Relaxed structures: Y3Co

Films of Y3Co with (001) faces were cut to different thicknesses. Each has the bulk's composition, and bare surfaces. The in-plane lattice was held at the bulk's, and all atoms relaxed.

Y3Co (Pnma), relaxed in r2SCAN:
{"group": "Pnma", "cell": {"a": 6.935, "b": 9.508, "c": 6.314}, "sites": [["Co", "4c", 0.1105, 0.75, 0.4613], ["Y", "4c", 0.0486, 0.25, 0.1408], ["Y", "8d", 0.172, 0.0698, 0.6792]]}

The (001) surface of Y3Co (Pnma), 6.2 Å film, relaxed in r2SCAN:
16
Lattice="6.9376 0 0 0 9.5075 0 0 0 18.5966" pbc="T T F"
Y 4.769 0.671 7.124
Y 4.769 4.083 7.124
Y 6.738 7.131 7.309
Co 2.997 2.377 7.371
Y 1.208 0.647 8.337
Y 1.208 4.107 8.337
Y 3.249 7.131 8.644
Co 6.061 2.377 9.024
Co 0.877 7.131 9.573
Y 3.688 2.377 9.953
Y 5.73 5.401 10.259
Y 5.73 8.861 10.259
Co 3.941 7.131 11.226
Y 0.199 2.377 11.288
Y 2.169 5.425 11.473
Y 2.169 8.836 11.473

The (001) surface of Y3Co (Pnma), 6.2 Å film, relaxed in PBEsol:
16
Lattice="6.8561 0 0 0 9.3364 0 0 0 18.5966" pbc="T T F"
Y 4.723 0.624 7.152
Y 4.723 4.044 7.152
Co 2.978 2.334 7.423
Y 6.657 7.002 7.376
Y 1.197 0.628 8.341
Y 1.197 4.041 8.341
Y 3.218 7.002 8.639
Co 5.971 2.334 8.961
Co 0.885 7.002 9.635
Y 3.638 2.334 9.958
Y 5.659 5.296 10.255
Y 5.659 8.709 10.255
Y 0.199 2.334 11.22
Co 3.878 7.002 11.174
Y 2.133 5.293 11.444
Y 2.133 8.712 11.444

The (001) surface of Y3Co (Pnma), 9.3 Å film, relaxed in r2SCAN:
24
Lattice="6.9376 0 0 0 9.5075 0 0 0 21.6834" pbc="T T F"
Co 2.81 2.377 7.093
Y 4.656 0.726 7.227
Y 4.656 4.027 7.227
Y 6.731 7.131 7.184
Y 1.2 0.642 8.261
Y 1.2 4.111 8.261
Y 3.158 7.131 8.469
Co 6.121 2.377 9.036
Co 0.811 7.131 9.486
Y 3.72 2.377 10.075
Y 5.674 5.423 10.301
Y 5.674 8.839 10.301
Y 2.205 5.423 11.382
Y 2.205 8.839 11.382
Y 0.251 2.377 11.609
Co 4.28 7.131 12.197
Co 2.653 2.377 12.648
Y 6.626 7.131 13.214
Y 4.669 0.642 13.422
Y 4.669 4.111 13.422
Y 1.188 0.726 14.456
Y 1.188 4.027 14.456
Y 3.262 7.131 14.499
Co 6.279 2.377 14.591

The (001) surface of Y3Co (Pnma), 9.3 Å film, relaxed in PBEsol:
24
Lattice="6.8561 0 0 0 9.3364 0 0 0 21.6834" pbc="T T F"
Co 2.791 2.334 7.209
Y 4.621 0.687 7.266
Y 4.621 3.981 7.266
Y 6.658 7.002 7.267
Y 1.18 0.621 8.304
Y 1.18 4.048 8.304
Y 3.144 7.002 8.522
Co 6.023 2.334 9.027
Co 0.804 7.002 9.557
Y 3.643 2.334 10.088
Y 5.6 5.314 10.31
Y 5.6 8.691 10.31
Y 2.172 5.314 11.374
Y 2.172 8.691 11.374
Y 0.215 2.334 11.595
Co 4.233 7.002 12.126
Co 2.595 2.334 12.656
Y 6.572 7.002 13.162
Y 4.608 0.621 13.379
Y 4.608 4.048 13.379
Y 1.193 0.687 14.418
Y 1.193 3.981 14.418
Y 3.23 7.002 14.416
Co 6.219 2.334 14.475

The (001) surface of Y3Co (Pnma), 12.3 Å film, relaxed in r2SCAN:
32
Lattice="6.9376 0 0 0 9.5075 0 0 0 24.7703" pbc="T T F"
Co 2.873 2.377 7.014
Y 6.774 7.131 7.131
Y 4.718 0.73 7.221
Y 4.718 4.024 7.221
Y 1.266 0.636 8.213
Y 1.266 4.117 8.213
Y 3.239 7.131 8.453
Co 6.197 2.377 9.035
Co 0.869 7.131 9.419
Y 3.768 2.377 10.049
Y 5.751 5.411 10.293
Y 5.751 8.85 10.293
Y 2.264 5.424 11.302
Y 2.264 8.837 11.302
Y 0.381 2.377 11.507
Co 4.239 7.131 12.064
Co 2.699 2.377 12.706
Y 6.557 7.131 13.264
Y 4.674 0.67 13.468
Y 4.674 4.084 13.468
Y 1.186 0.658 14.478
Y 1.186 4.096 14.478
Y 3.17 7.131 14.722
Co 6.068 2.377 15.351
Co 0.741 7.131 15.736
Y 3.698 2.377 16.317
Y 5.672 5.39 16.558
Y 5.672 8.871 16.558
Y 2.22 5.484 17.549
Y 2.22 8.778 17.549
Y 0.164 2.377 17.639
Co 4.064 7.131 17.756

The (001) surface of Y3Co (Pnma), 12.3 Å film, relaxed in PBEsol:
32
Lattice="6.8561 0 0 0 9.3364 0 0 0 24.7703" pbc="T T F"
Co 2.855 2.334 7.194
Y 4.679 0.686 7.278
Y 4.679 3.982 7.278
Y 6.699 7.002 7.276
Y 1.239 0.616 8.299
Y 1.239 4.052 8.299
Y 3.226 7.002 8.556
Co 6.083 2.334 9.043
Co 0.861 7.002 9.548
Y 3.686 2.334 10.08
Y 5.672 5.302 10.344
Y 5.672 8.703 10.344
Y 2.223 5.308 11.339
Y 2.223 8.697 11.339
Y 0.341 2.334 11.505
Co 4.199 7.002 12.025
Co 2.657 2.334 12.745
Y 6.515 7.002 13.265
Y 4.633 0.64 13.431
Y 4.633 4.029 13.431
Y 1.184 0.634 14.426
Y 1.184 4.035 14.426
Y 3.17 7.002 14.69
Co 5.995 2.334 15.223
Co 0.773 7.002 15.728
Y 3.63 2.334 16.214
Y 5.618 5.284 16.471
Y 5.618 8.721 16.471
Y 0.157 2.334 17.494
Y 2.177 5.354 17.492
Y 2.177 8.65 17.492
Co 4.001 7.002 17.576

The (001) surface of Y3Co (Pnma), 15.4 Å film, relaxed in r2SCAN:
40
Lattice="6.9376 0 0 0 9.5075 0 0 0 27.8571" pbc="T T F"
Co 2.836 2.377 6.994
Y 6.733 7.131 7.116
Y 4.677 0.725 7.174
Y 4.677 4.028 7.174
Y 1.221 0.635 8.181
Y 1.221 4.119 8.181
Y 3.197 7.131 8.396
Co 6.153 2.377 8.992
Co 0.83 7.131 9.4
Y 3.735 2.377 10.001
Y 5.704 5.412 10.271
Y 5.704 8.849 10.271
Y 2.233 5.425 11.261
Y 2.233 8.836 11.261
Y 0.319 2.377 11.468
Co 4.205 7.131 12.075
Co 2.67 2.377 12.63
Y 6.554 7.131 13.23
Y 4.63 0.664 13.472
Y 4.63 4.09 13.472
Y 1.161 0.664 14.386
Y 1.161 4.09 14.386
Y 3.085 7.131 14.627
Co 6.138 2.377 15.227
Co 0.736 7.131 15.782
Y 3.788 2.377 16.389
Y 5.701 5.425 16.596
Y 5.701 8.836 16.596
Y 2.236 5.412 17.586
Y 2.236 8.849 17.586
Y 0.266 2.377 17.856
Co 4.299 7.131 18.457
Co 2.684 2.377 18.865
Y 6.666 7.131 19.461
Y 4.69 0.635 19.676
Y 4.69 4.119 19.676
Y 1.208 0.725 20.683
Y 1.208 4.028 20.683
Y 3.264 7.131 20.741
Co 6.304 2.377 20.863

The (001) surface of Y3Co (Pnma), 15.4 Å film, relaxed in PBEsol:
40
Lattice="6.8561 0 0 0 9.3364 0 0 0 27.8571" pbc="T T F"
Co 2.828 2.334 7.221
Y 4.645 0.683 7.269
Y 4.645 3.985 7.269
Y 6.653 7.002 7.283
Y 1.198 0.614 8.299
Y 1.198 4.054 8.299
Y 3.183 7.002 8.529
Co 6.045 2.334 9.04
Co 0.825 7.002 9.55
Y 3.653 2.334 10.073
Y 5.63 5.304 10.348
Y 5.63 8.7 10.348
Y 2.196 5.311 11.335
Y 2.196 8.694 11.335
Y 0.284 2.334 11.508
Co 4.17 7.002 12.062
Co 2.628 2.334 12.704
Y 6.507 7.002 13.253
Y 4.588 0.637 13.475
Y 4.588 4.031 13.475
Y 1.16 0.637 14.382
Y 1.16 4.031 14.382
Y 3.079 7.002 14.604
Co 6.056 2.334 15.153
Co 0.742 7.002 15.795
Y 3.712 2.334 16.349
Y 5.624 5.311 16.522
Y 5.624 8.694 16.522
Y 2.202 5.304 17.509
Y 2.202 8.7 17.509
Y 0.225 2.334 17.784
Co 4.253 7.002 18.308
Co 2.617 2.334 18.817
Y 6.611 7.002 19.328
Y 4.626 0.614 19.558
Y 4.626 4.054 19.558
Y 1.217 0.683 20.588
Co 6.256 2.334 20.637
Y 1.217 3.985 20.588
Y 3.225 7.002 20.574
